Relaxed structures: Bi2OS2

In Bi2OS2, one Bi atom in 12 (3-fold site) was replaced by Sn, Sb or Pb. All runs used one cell of 30 atoms, in which the atoms and the lattice relaxed.

Sn substituting for Bi (3-fold site) in Bi2OS2 (Cmc21), 1 in 12, spin-polarized, relaxed in r2SCAN:
30
Lattice="3.9116 -0.0387 7.5754 -5.8699 -7.6651 0.0416 5.8698 -7.6649 0.0389" pbc="T T T"
Bi -1.961 -8.543 0.047
Bi -0.023 -5.053 1.014
Bi 3.933 -5.042 1.027
Bi 1.96 -12.734 1.119
O 1.972 -6.105 1.591
O -0.011 -13.819 1.734
O -1.963 -6.155 1.691
S 1.954 -0.758 2.785
S 3.841 -8.357 2.877
S 0.072 -8.344 2.864
Sn 1.958 -6.651 3.601
S 1.957 -12.259 3.839
Bi -1.934 -6.813 3.798
Bi 5.846 -6.82 3.797
S 0.048 -4.667 3.792
S 3.863 -4.664 3.806
Bi 0.017 -10.295 4.889
Bi 3.895 -10.293 4.896
Bi 1.955 -2.635 4.862
O 5.881 -9.213 5.494
O 3.898 -1.562 5.46
O 1.957 -9.328 5.556
S 0.001 -7.014 6.616
S 3.893 -7.006 6.604
S 7.841 -6.965 6.602
S 5.845 -3.14 7.539
S 3.949 -10.778 7.609
Bi 5.866 -8.556 7.603
S 1.939 -3.137 7.576
Bi 3.919 -0.9 7.569

Sn substituting for Bi (3-fold site) in Bi2OS2 (Cmc21), 1 in 12, spin-polarized, relaxed in PBEsol:
30
Lattice="3.8754 -0.0293 7.3101 -5.8149 -7.6337 0.0304 5.8173 -7.6355 0.0273" pbc="T T T"
S 1.913 -3.036 0.03
S 0.04 -10.655 0.084
Bi -1.938 -8.475 0.104
Bi 1.932 -8.428 0.1
S -1.951 -3.027 0.064
Bi 0.012 -0.802 0.08
Bi 1.945 -12.683 1.034
Bi -0.028 -5.029 0.959
Bi 3.901 -5.008 0.974
O 1.951 -6.123 1.503
O -0.008 -13.804 1.601
O -1.941 -6.169 1.575
S 1.933 -0.748 2.616
S 0.067 -8.313 2.677
S 3.815 -8.325 2.685
Sn 1.942 -6.671 3.564
S 1.94 -12.266 3.736
Bi -1.922 -6.832 3.75
S 0.036 -4.672 3.708
S 3.84 -4.671 3.723
Bi 5.8 -6.84 3.751
Bi 0.011 -10.253 4.683
Bi 3.866 -10.257 4.685
Bi 1.936 -2.626 4.673
O 5.825 -9.129 5.236
O 3.863 -1.504 5.211
O 1.943 -9.258 5.304
S 0.015 -6.981 6.28
S 3.853 -6.969 6.271
S 7.764 -6.926 6.286

Sb substituting for Bi (3-fold site) in Bi2OS2 (Cmc21), 1 in 12, relaxed in r2SCAN:
30
Lattice="3.9253 -0.0053 7.5518 -5.8871 -7.6751 0.005 5.8855 -7.6739 0.0067" pbc="T T T"
Bi 1.959 -12.741 1.044
Bi -0.05 -5.037 1.013
Bi 3.966 -5.033 1.028
O -1.964 -6.144 1.648
O -0.016 -13.82 1.661
O 1.981 -6.143 1.677
S 3.864 -8.362 2.797
S 0.066 -8.345 2.787
S 1.96 -0.707 2.781
Sb 1.962 -6.759 3.595
S -0.01 -4.582 3.724
S 3.939 -4.578 3.737
S 1.96 -12.275 3.775
Bi -1.945 -6.776 3.76
Bi 5.866 -6.78 3.768
Bi 0.007 -10.289 4.833
Bi 3.915 -10.29 4.827
Bi 1.967 -2.623 4.802
O 5.892 -9.232 5.439
O 3.918 -1.548 5.432
O 1.964 -9.283 5.478
S -0.014 -6.985 6.559
S 3.938 -6.989 6.553
S 7.847 -6.967 6.551
Bi 1.958 -8.554 7.535
Bi 5.884 -8.549 7.53
S 1.965 -3.144 7.534
S 5.871 -3.1 7.532
Bi 3.93 -0.881 7.533
S 3.939 -10.788 7.554

Sb substituting for Bi (3-fold site) in Bi2OS2 (Cmc21), 1 in 12, relaxed in PBEsol:
30
Lattice="3.8876 -0.0062 7.3155 -5.8292 -7.6337 0.0051 5.8293 -7.6338 0.0073" pbc="T T T"
S -1.947 -3.055 0.037
S 1.926 -3.034 0.034
S 0.02 -10.668 0.053
Bi -1.945 -8.46 0.058
Bi 1.94 -8.464 0.055
Bi 0.006 -0.812 0.067
Bi 1.945 -12.675 0.999
Bi -0.044 -5.011 0.964
Bi 3.929 -4.998 0.979
O -0.011 -13.793 1.563
O -1.947 -6.156 1.553
O 1.959 -6.136 1.583
S -3.889 -8.349 2.621
S 0.061 -8.306 2.635
S 3.831 -8.323 2.643
Sb 1.942 -6.724 3.558
S 1.943 -12.251 3.707
Bi -1.928 -6.809 3.731
Bi 5.811 -6.815 3.739
S 0.011 -4.631 3.673
S 3.884 -4.624 3.686
Bi 1.949 -2.615 4.641
Bi 0.012 -10.239 4.663
Bi 3.869 -10.245 4.652
O 5.837 -9.131 5.213
O 3.877 -1.488 5.209
O 1.948 -9.202 5.26
S -0.006 -6.946 6.274
S 3.899 -6.944 6.277
S 7.772 -6.917 6.28

Pb substituting for Bi (3-fold site) in Bi2OS2 (Cmc21), 1 in 12, relaxed in r2SCAN:
30
Lattice="3.9335 -0.0234 7.5261 -5.9017 -7.6461 0.0249 5.8982 -7.6435 0.0253" pbc="T T T"
Bi 1.964 -12.694 1.085
Bi 0.053 -5.056 1.054
Bi 3.875 -5.051 1.054
O 1.968 -6.093 1.584
O 0.011 -13.773 1.689
O -1.981 -6.119 1.666
S -0.059 -8.394 2.749
S 3.989 -8.386 2.755
S 1.967 -0.737 2.759
Bi -1.96 -6.81 3.747
S 1.971 -12.162 3.782
Bi 5.886 -6.81 3.751
S -0.036 -4.515 3.775
S 3.968 -4.519 3.771
Pb 1.962 -6.781 3.897
Bi -0.018 -10.253 4.78
Bi 3.944 -10.256 4.795
Bi 1.964 -2.625 4.809
O 1.967 -9.212 5.438
O 5.913 -9.163 5.425
O 3.917 -1.541 5.409
S 3.924 -6.965 6.547
S 7.878 -6.95 6.548
S -0.006 -6.977 6.556
S 3.949 -10.745 7.511
Bi 1.977 -8.577 7.535
Bi 5.897 -8.527 7.544
S 1.958 -3.109 7.5
S 5.895 -3.131 7.512
Bi 3.923 -0.893 7.52

Pb substituting for Bi (3-fold site) in Bi2OS2 (Cmc21), 1 in 12, relaxed in PBEsol:
30
Lattice="3.8964 -0.021 7.3191 -5.8424 -7.5858 0.0202 5.8438 -7.5868 0.0217" pbc="T T T"
S 0.019 -10.607 0.049
S -1.951 -3.03 0.023
S 1.937 -3.025 0.034
Bi -1.943 -8.439 0.093
Bi 1.95 -8.345 0.119
Bi -0.007 -0.818 0.083
Bi 1.949 -12.586 1.031
Bi 0.024 -5.007 0.998
Bi 3.871 -5.001 1.001
O 1.951 -6.118 1.464
O -0.001 -13.71 1.584
O -1.948 -6.117 1.566
S -3.896 -8.313 2.631
S -0.043 -8.334 2.602
S 3.945 -8.334 2.609
S 1.958 -12.142 3.723
Bi -1.936 -6.79 3.727
Bi 5.829 -6.796 3.733
S -0.031 -4.539 3.704
S 3.925 -4.54 3.706
Pb 1.947 -6.76 3.827
Bi -0.009 -10.181 4.645
Bi 3.912 -10.179 4.667
Bi 1.94 -2.599 4.664
O 5.854 -9.046 5.232
O 3.886 -1.485 5.21
O 1.949 -9.117 5.258
S -0.004 -6.91 6.304
S 3.889 -6.905 6.29
S 7.81 -6.891 6.286
